Relaxed structures: MgHf2Ni4Al

Films of MgHf2Ni4Al were cut with (10-10) or (11-20) faces. Each has the bulk's composition, and bare surfaces. The in-plane lattice was held at the bulk's, and all atoms relaxed.

MgHf2Ni4Al (P-3m1), relaxed in r2SCAN+rVV10:
{"group": "P-3m1", "cell": {"a": 4.104, "c": 7.934}, "sites": [["Al", "1b", 0, 0, 0.5], ["Hf", "2d", "1/3", "2/3", 0.2542], ["Mg", "1a", 0, 0, 0], ["Ni", "2d", "1/3", "2/3", 0.5862], ["Ni", "2d", "1/3", "2/3", 0.908]]}

The (10-10) surface of MgHf2Ni4Al (P-3m1), 10.7 Å film, relaxed in r2SCAN+rVV10:
24
Lattice="4.1037 0 0 0 7.9338 0 0 0 22.4964" pbc="T T F"
Ni 0 7.044 6.567
Ni 0 4.687 6.688
Hf 0 2.037 6.83
Mg 2.052 7.775 7.526
Al 2.052 4.062 7.678
Ni 0 0.681 8.842
Ni 0 3.284 8.926
Hf 0 5.937 8.924
Hf 2.052 1.975 10.02
Ni 2.052 7.233 10.042
Ni 2.052 4.63 10.086
Mg 0 0 11.248
Al 0 3.967 11.248
Ni 2.052 3.304 12.41
Ni 2.052 0.701 12.455
Hf 2.052 5.958 12.477
Hf 0 1.997 13.572
Ni 0 4.65 13.571
Ni 0 7.253 13.654
Al 2.052 3.872 14.819
Mg 2.052 0.159 14.971
Hf 0 5.897 15.666
Ni 0 3.247 15.808
Ni 0 0.89 15.929

The (11-20) surface of MgHf2Ni4Al (P-3m1), 10.3 Å film, relaxed in r2SCAN:
40
Lattice="7.9617 0 0 0 7.1275 0 0 0 21.2241" pbc="T T F"
Mg 0 3.564 6.158
Al 3.981 3.564 6.515
Ni 0.752 1.131 6.563
Ni 3.274 1.205 6.632
Ni 4.687 5.923 6.632
Ni 7.21 5.997 6.563
Hf 5.923 1.145 6.706
Hf 2.038 5.982 6.706
Hf 1.999 2.371 8.511
Ni 7.268 2.425 8.451
Ni 0.694 4.703 8.451
Hf 5.963 4.756 8.511
Mg 0 0 8.609
Al 3.981 0 8.615
Ni 4.674 2.381 8.591
Ni 3.288 4.747 8.591
Ni 0.747 1.213 10.612
Ni 3.306 1.202 10.612
Hf 5.965 1.191 10.612
Mg 0 3.564 10.612
Al 3.981 3.564 10.612
Hf 1.996 5.937 10.612
Ni 4.655 5.926 10.612
Ni 7.215 5.915 10.612
Mg 0 0 12.615
Al 3.981 0 12.609
Ni 4.674 2.381 12.634
Ni 3.288 4.747 12.634
Hf 1.999 2.371 12.713
Hf 5.963 4.756 12.713
Ni 7.268 2.425 12.773
Ni 0.694 4.703 12.773
Hf 5.923 1.145 14.518
Hf 2.038 5.982 14.518
Ni 3.274 1.205 14.592
Ni 4.687 5.923 14.592
Ni 0.752 1.131 14.661
Al 3.981 3.564 14.709
Ni 7.21 5.997 14.661
Mg 0 3.564 15.066

The (11-20) surface of MgHf2Ni4Al (P-3m1), 10.3 Å film, relaxed in PBEsol:
40
Lattice="7.8799 0 0 0 7.1223 0 0 0 21.2241" pbc="T T F"
Mg 0 3.561 6.152
Al 3.94 3.561 6.51
Ni 0.737 1.128 6.568
Ni 3.243 1.198 6.636
Ni 4.636 5.924 6.636
Ni 7.142 5.994 6.568
Hf 5.871 1.143 6.703
Hf 2.009 5.979 6.703
Hf 1.975 2.373 8.51
Ni 7.193 2.425 8.454
Ni 0.687 4.697 8.454
Hf 5.905 4.75 8.51
Mg 0 0 8.614
Al 3.94 0 8.619
Ni 4.628 2.378 8.591
Ni 3.252 4.744 8.591
Ni 0.745 1.213 10.612
Ni 3.271 1.202 10.612
Hf 5.909 1.196 10.612
Mg 0 3.561 10.612
Al 3.94 3.561 10.612
Hf 1.971 5.926 10.612
Ni 4.609 5.92 10.612
Ni 7.135 5.91 10.612
Mg 0 0 12.61
Al 3.94 0 12.605
Ni 4.628 2.378 12.634
Ni 3.252 4.744 12.634
Hf 1.975 2.373 12.714
Hf 5.905 4.75 12.714
Ni 7.193 2.425 12.77
Ni 0.687 4.697 12.77
Hf 5.871 1.143 14.521
Hf 2.009 5.979 14.521
Ni 3.243 1.198 14.588
Ni 4.636 5.924 14.588
Ni 0.737 1.128 14.656
Al 3.94 3.561 14.714
Ni 7.142 5.994 14.656
Mg 0 3.561 15.072

The (11-20) surface of MgHf2Ni4Al (P-3m1), 10.3 Å film, relaxed in r2SCAN+rVV10:
40
Lattice="7.9338 0 0 0 7.1078 0 0 0 21.2241" pbc="T T F"
Mg 0 3.554 6.154
Al 3.967 3.554 6.513
Ni 0.749 1.129 6.571
Ni 3.261 1.201 6.638
Ni 4.673 5.907 6.638
Ni 7.185 5.978 6.571
Hf 5.904 1.143 6.709
Hf 2.029 5.964 6.709
Hf 1.991 2.366 8.519
Ni 7.243 2.419 8.456
Ni 0.69 4.689 8.456
Hf 5.942 4.741 8.519
Mg 0 0 8.613
Al 3.967 0 8.619
Ni 4.657 2.375 8.593
Ni 3.277 4.733 8.593
Ni 0.744 1.208 10.612
Ni 3.294 1.198 10.612
Hf 5.946 1.189 10.612
Mg 0 3.554 10.612
Al 3.967 3.554 10.612
Hf 1.988 5.918 10.612
Ni 4.64 5.91 10.612
Ni 7.19 5.899 10.612
Mg 0 0 12.611
Al 3.967 0 12.605
Ni 4.657 2.375 12.631
Ni 3.277 4.733 12.631
Hf 1.991 2.366 12.705
Hf 5.942 4.741 12.705
Ni 7.243 2.419 12.768
Ni 0.69 4.689 12.768
Hf 5.904 1.143 14.516
Hf 2.029 5.964 14.516
Ni 3.261 1.201 14.586
Ni 4.673 5.907 14.586
Ni 0.749 1.129 14.653
Al 3.967 3.554 14.711
Ni 7.185 5.978 14.653
Mg 0 3.554 15.071
